Ag2NiAlF7 (Imma)

The starting structure is Materials Project mp-1214829.

VASP relaxed the atoms and the lattice in PBE+U, with PBE PAW potentials (F, Al, Ni_pv, Ag), a 520 eV cutoff, Gaussian smearing of 0.05 eV, U = 6.2 eV on Ni d and 4×4×4 k-points along the computed cell's own vectors. r2SCAN was run once at that geometry, with no U, from the same starting spins. The spins are collinear and spin–orbit coupling is left out, so no moment has an orbital part. An atom's moment is the part within a sphere round it, so the atoms' moments needn't add up to the cell's. In a test, such moments on V to Ni lay typically 0.2 to 0.4 μB from measured ordered moments. In a test, a search of spin orders like the one below ended with antiparallel spins for three in four known antiferromagnets, and with parallel ones for seven in eight ferromagnets.

Computing times, on virtual CPUs of a shared Intel Xeon server
Method | k-points | Work | Runs | Total CPU time
PBE+U (VASP) | 4×4×4 | 1 cell of 22 atoms, relaxed | 5 | 3.4 h
r2SCAN (VASP) | 4×4×4 | 1 cell of 22 atoms, fixed geometry | 1 | 2 h
A total includes any relaxation, mostly from another method's geometry, and further runs for band edges, spin states, other properties or references, whose cells and meshes can differ.

The PBE+U formation energy is against the pure elements, each relaxed by the same method but with no U on Ni. It includes the fitted corrections of Wang et al. (2021) that the Materials Project uses: −0.462 eV for each F and −2.541 eV for each Ni. In a test on known compounds, such values lay typically 0.05 eV per atom from measured enthalpies, and over 0.18 in one case of ten. It doesn't show whether the crystal is stable against other compounds.

The crystal is orthorhombic (Imma). Its 22-atom cell in POSCAR format:
Ag2NiAlF7
1.0
-3.6511 5.0925 3.8706
3.6511 -5.0925 3.8706
3.6511 5.0925 -3.8706
F Al Ni Ag
14 2 2 4
Direct
0.7972 0.7088 0.0884
0.1204 0.7088 0.4116
0.536 0.6056 0.2906
0.8151 0.2455 0.2094
0.8151 0.6056 0.5696
0.536 0.2455 0.9304
0.464 0.7545 0.0696
0.1849 0.3944 0.4304
0.1849 0.7545 0.7906
0.464 0.3944 0.7094
0.609 0.859 0.75
0.2028 0.2912 0.9116
0.8796 0.2912 0.5884
0.391 0.141 0.25
0.5 0.5 0
0 0.5 0.5
0.5 0 0
0.5 0.5 0.5
0 0 0
0.5 0 0.5
0 0.5 0
0 0 0.5

Spin moments in μB, in the same order of atoms:
PBE+U: 0.00 0.00 −0.02 0.02 −0.02 0.02 0.02 −0.02 0.02 −0.02 0.00 0.00 0.00 0.00 0.00 0.00 1.85 −1.85 0.00 0.00 0.00 0.00
r2SCAN: 0.00 0.00 −0.03 0.03 −0.03 0.03 0.03 −0.03 0.03 −0.03 0.00 0.00 0.00 0.00 0.00 0.00 1.77 −1.77 0.00 0.00 0.00 0.00

Property | Method and value
Net spin moment of the 22-atom cell | PBE+U gives 0.00 μB, r2SCAN gives 0.00 μB
Formation energy | PBE+U gives −2.508 eV/atom
Volume | PBE+U gives 13.08 Å³ per atom

In PBE+U the state given has antiparallel spins that cancel, and a gap at the computed k-points. Its spins started with sizes of 3 μB on Ni. The crystal was first relaxed from a start with parallel spins, and one other pattern of signs was then tried at that geometry. That lay 4 meV per atom of Ni below the first state, so it was relaxed in its turn and is the one given. The first had parallel spins, with a net moment of 4.00 μB for this cell. So small a difference leaves the true order open. The relaxation kept the symmetry of the atoms and their starting spins. Any distortions of under 0.02 Å were then averaged out.